Relaxed structures: Al2CS

Films of Al2CS with (11-20) faces were cut to different thicknesses. Each has the bulk's composition, and bare surfaces. Indices refer to the conventional cell of the ordered crystal (R3m). The in-plane lattice was held at the bulk's, and all atoms relaxed.

The (11-20) surface of Al2CS (R3m), 3.4 Å film, relaxed in PBEsol (GPAW):
8
Lattice="6.5987 0 0 -1.7546 5.6263 0 0 0 14.7013" pbc="T T F"
S -0.168 2.958 6.195
C 4.763 2.596 6.512
Al 0.733 4.762 7.301
Al 4.36 0.936 7.351
Al 1.611 1.949 7.4
Al 3.483 3.749 7.351
C 3.885 5.409 8.19
S 0.709 0.145 8.506
